Cubic TiAuZnAl from first principles

This crystal was derived from TiPdZnAl (F-43m) by replacing Pd by Au.

We optimised the atoms and lattice with plane-wave r2SCAN in our DFT code, keeping the symmetry. For comparison we relaxed it with the hybrid HSE06 (our DFT code).

Computing times, on virtual CPUs of a shared AMD EPYC server
Method | k-points | One run
r2SCAN (our DFT code) | 11×11×11 | 23 s on 1 CPU
OFR2 (VASP) | 11×11×11 | not given
r2SCAN+SOC (our DFT code) | 11×11×11 | 38 s on 1 CPU
HSE06 (our DFT code) | 9×9×9 | 29 s on 4 CPUs
HSE03+SOC (our DFT code) | 9×9×9 | 97 s on 12 CPUs
One run is the wall time to compute the 4-atom cell from scratch, at fixed geometry with those k-points, plus any analysis of its bands, orbitals and charges, which differs between methods.

A machine-learned potential finds that this structure, once disturbed, distorts and gains at least 61 meV per atom. The plasma energy is the unscreened one, from the bands' slopes on the Fermi surface, which was sampled on a fine grid of its own, and not on the k-mesh. It is not the plasmon's energy, which is shifted by transitions between bands. Among metals that have been measured, Drude fits to optical data mostly come within 10% of such values for simple and noble metals. They are up to about 40% lower for transition metals and their compounds, and lower still for strongly correlated ones. Spin-orbit coupling can matter with Au: in tests on metals with 5d elements, it lowered the plasma energy by 5% typically and 17% at most. The product ρλ of resistivity and mean free path follows from the Fermi surface alone, which was sampled on a fine grid of its own, and not on the k-mesh. It assumes one mean free path λ for all electrons, and gives neither ρ nor λ by itself. The smaller it is, the less resistivity a thin film's or wire's surfaces add. As a guide to real films it is rough: among metals that have been measured, fits to resistivity against thickness match it for some, and are larger for most, at times tenfold. Spin-orbit coupling can matter with Au: in tests on W and Pt, it raised ρλ by 10 to 25%. HSE06 tends to make a metal's bands too wide and its moments too large, so a GGA is often nearer to measurement.

Property | Method and value
Formation energy (eV/atom) | r2SCAN gives −0.293, HSE06 gives −0.254
Volume per atom (Å³) | r2SCAN gives 15.76, HSE06 gives 15.87
Drude plasma energy (mean over directions), in eV | r2SCAN gives 3.80
Resistivity times mean free path, ρλ (mean over directions), in 10⁻¹⁶ Ω m² | r2SCAN gives 13.4

It has no band gap in r2SCAN, and the states at the Fermi level are mainly Ti d. It has none in HSE06 or HSE03+SOC either.

At 0 K, PBEsol in our DFT code finds no imaginary vibration at the zone centre, though the machine-learned potential SevenNet-l3i5 finds it unstable against strain.

The crystal is cubic (F-43m). Its primitive cell in POSCAR format:
TiAuZnAl
1.0
0 3.1591 3.1591
3.1591 0 3.1591
3.1591 3.1591 0
Al Ti Zn Au
1 1 1 1
Direct
0.5 0.5 0.5
0 0 0
0.25 0.25 0.25
0.75 0.75 0.75